Relaxed structures: Ba4BiI5

Films of Ba4BiI5 with (100) faces were cut to different thicknesses. Each has the bulk's composition, and bare surfaces. Indices refer to the conventional cell of the ordered crystal (Immm). The in-plane lattice was held at the bulk's, and all atoms relaxed.

The (100) surface of Ba4BiI5 (Immm), 5.2 Å film, relaxed in r2SCAN:
20
Lattice="9.4541 0 0 0 20.1324 0 0 0 15.5829" pbc="T T F"
I 2.551 3.513 6.222
I 6.903 3.513 6.222
I 2.551 16.62 6.222
I 6.903 16.62 6.222
I 0 10.066 6.379
Ba 2.554 0 6.745
Ba 6.9 0 6.745
Bi 4.727 10.066 6.828
Ba 4.727 6.458 7.057
Ba 4.727 13.675 7.057
Ba 0 3.609 8.526
Ba 0 16.524 8.526
Bi 0 0 8.755
Ba 2.173 10.066 8.838
Ba 7.281 10.066 8.838
I 4.727 0 9.204
I 2.176 6.554 9.361
I 7.278 6.554 9.361
I 2.176 13.579 9.361
I 7.278 13.579 9.361

The (100) surface of Ba4BiI5 (Immm), 5.2 Å film, relaxed in PBEsol:
20
Lattice="9.2612 0 0 0 19.6891 0 0 0 15.5829" pbc="T T F"
I 2.507 3.448 6.249
I 6.755 3.448 6.249
I 2.507 16.241 6.249
I 6.755 16.241 6.249
I 0 9.845 6.408
Ba 2.511 0 6.734
Ba 6.75 0 6.734
Bi 4.631 9.845 6.833
Ba 4.631 6.288 7.065
Ba 4.631 13.401 7.065
Ba 0 3.557 8.518
Ba 0 16.132 8.518
Bi 0 0 8.749
Ba 2.119 9.845 8.849
Ba 7.142 9.845 8.849
I 4.631 0 9.175
I 2.124 6.396 9.333
I 7.137 6.396 9.333
I 2.124 13.293 9.333
I 7.137 13.293 9.333

The (100) surface of Ba4BiI5 (Immm), 7.7 Å film, relaxed in r2SCAN:
30
Lattice="9.4541 0 0 0 20.1324 0 0 0 18.1658" pbc="T T F"
I 2.367 3.371 6.335
I 7.087 3.371 6.335
I 2.367 16.761 6.335
I 7.087 16.761 6.335
Bi 4.727 10.066 6.431
Ba 4.727 6.676 6.545
Ba 4.727 13.456 6.545
I 0 10.066 6.608
Ba 2.345 0 6.653
Ba 7.109 0 6.653
Bi 0 0 9.083
I 4.727 0 9.083
Ba 0 3.743 9.083
I 2.373 6.523 9.083
I 7.081 6.523 9.083
Ba 2.332 10.066 9.083
Ba 7.123 10.066 9.083
I 2.373 13.61 9.083
I 7.081 13.61 9.083
Ba 0 16.389 9.083
Ba 2.345 0 11.513
Ba 7.109 0 11.513
Ba 4.727 6.676 11.62
I 0 10.066 11.558
Ba 4.727 13.456 11.62
Bi 4.727 10.066 11.734
I 2.367 3.371 11.831
I 7.087 3.371 11.831
I 2.367 16.761 11.831
I 7.087 16.761 11.831

The (100) surface of Ba4BiI5 (Immm), 7.7 Å film, relaxed in PBEsol:
30
Lattice="9.2612 0 0 0 19.6891 0 0 0 18.1658" pbc="T T F"
I 2.341 3.343 6.391
I 6.92 3.343 6.391
I 2.341 16.346 6.391
I 6.92 16.346 6.391
Bi 4.631 9.845 6.462
Ba 4.631 6.435 6.591
I 0 9.845 6.62
Ba 4.631 13.254 6.591
Ba 2.313 0 6.665
Ba 6.948 0 6.665
Bi 0 0 9.083
I 4.631 0 9.083
Ba 0 3.657 9.083
I 2.324 6.379 9.083
I 6.937 6.379 9.083
Ba 2.273 9.845 9.083
Ba 6.988 9.845 9.083
I 2.324 13.31 9.083
I 6.937 13.31 9.083
Ba 0 16.033 9.083
Ba 2.313 0 11.501
Ba 6.948 0 11.501
I 0 9.845 11.546
Ba 4.631 6.435 11.575
Ba 4.631 13.254 11.575
Bi 4.631 9.845 11.703
I 2.341 3.343 11.775
I 6.92 3.343 11.775
I 2.341 16.346 11.775
I 6.92 16.346 11.775

The (100) surface of Ba4BiI5 (Immm), 10.3 Å film, relaxed in r2SCAN:
40
Lattice="9.4541 0 0 0 20.1324 0 0 0 20.7488" pbc="T T F"
I 2.429 3.385 6.269
I 7.026 3.385 6.269
I 2.429 16.748 6.269
I 7.026 16.748 6.269
Bi 4.727 10.066 6.395
Ba 4.727 6.666 6.535
I 0 10.066 6.55
Ba 4.727 13.466 6.535
Ba 2.396 0 6.794
Ba 7.058 0 6.794
Ba 0 3.716 8.87
Ba 2.402 10.066 8.855
Ba 7.052 10.066 8.855
Ba 0 16.417 8.87
Bi 0 0 9.051
I 2.403 6.577 9.104
I 7.051 6.577 9.104
I 2.403 13.556 9.104
I 7.051 13.556 9.104
I 4.727 0 9.193
I 2.324 3.489 11.644
I 7.131 3.489 11.644
I 0 10.066 11.556
I 2.324 16.643 11.644
I 7.131 16.643 11.644
Bi 4.727 10.066 11.697
Ba 2.325 0 11.893
Ba 7.129 0 11.893
Ba 4.727 6.351 11.879
Ba 4.727 13.782 11.879
Ba 2.331 10.066 13.954
Ba 7.123 10.066 13.954
I 4.727 0 14.199
Ba 0 3.4 14.214
Ba 0 16.733 14.214
Bi 0 0 14.354
I 2.298 6.681 14.479
I 7.156 6.681 14.479
I 2.298 13.451 14.479
I 7.156 13.451 14.479

The (100) surface of Ba4BiI5 (Immm), 10.3 Å film, relaxed in PBEsol:
40
Lattice="9.2612 0 0 0 19.6891 0 0 0 20.7488" pbc="T T F"
I 2.392 3.339 6.34
I 6.869 3.339 6.34
I 2.392 16.35 6.34
I 6.869 16.35 6.34
Bi 4.631 9.845 6.465
Ba 4.631 6.463 6.604
I 0 9.845 6.567
Ba 4.631 13.226 6.604
Ba 2.354 0 6.825
Ba 6.907 0 6.825
Ba 0 3.652 8.897
Ba 2.328 9.845 8.88
Ba 6.934 9.845 8.88
Ba 0 16.037 8.897
Bi 0 0 9.08
I 2.357 6.419 9.129
I 6.904 6.419 9.129
I 2.357 13.27 9.129
I 6.904 13.27 9.129
I 4.631 0 9.197
I 2.273 3.426 11.62
I 6.988 3.426 11.62
I 0 9.845 11.552
I 2.273 16.263 11.62
I 6.988 16.263 11.62
Bi 4.631 9.845 11.668
Ba 2.303 0 11.868
Ba 6.958 0 11.868
Ba 4.631 6.192 11.852
Ba 4.631 13.497 11.852
Ba 2.277 9.845 13.924
Ba 6.984 9.845 13.924
Ba 0 3.382 14.144
Ba 0 16.307 14.144
I 4.631 0 14.181
Bi 0 0 14.284
I 2.239 6.505 14.408
I 7.022 6.505 14.408
I 2.239 13.184 14.408
I 7.022 13.184 14.408
